Relaxed structures: Cs2Pb2Cl3Br3

The Cl and Br atoms of Cs2Pb2Cl3Br3 were arranged in different patterns on the sites that they share. All patterns used one cell of 10 atoms with 6 of these sites, and the atoms and the lattice relaxed.

Cs2Pb2Cl3Br3 (Pmmm), unstable to distortion according to a learned potential, relaxed in PBEsol:
{"group": "Pmmm", "cell": {"a": 5.6, "b": 5.88, "c": 11.526}, "sites": [["Br", "1h", 0.5, 0.5, 0.5], ["Br", "2s", 0.5, 0, 0.2455], ["Cl", "1f", 0.5, 0.5, 0], ["Cl", "2r", 0, 0.5, 0.2378], ["Cs", "1a", 0, 0, 0], ["Cs", "1c", 0, 0, 0.5], ["Pb", "2t", 0.5, 0.5, 0.2426]]}

Cs2Pb2Cl3Br3 (P4mm), unstable to distortion according to a learned potential, relaxed in PBEsol:
{"group": "P4mm", "cell": {"a": 5.749, "c": 11.512}, "sites": [["Br", "1b", 0.5, 0.5, 0.4859], ["Br", "2c", 0, 0.5, 0.7427], ["Cl", "1b", 0.5, 0.5, 0.9885], ["Cl", "2c", 0, 0.5, 0.2273], ["Cs", "1a", 0, 0, 0.0004], ["Cs", "1a", 0, 0, 0.4841], ["Pb", "1b", 0.5, 0.5, 0.2298], ["Pb", "1b", 0.5, 0.5, 0.7444]]}
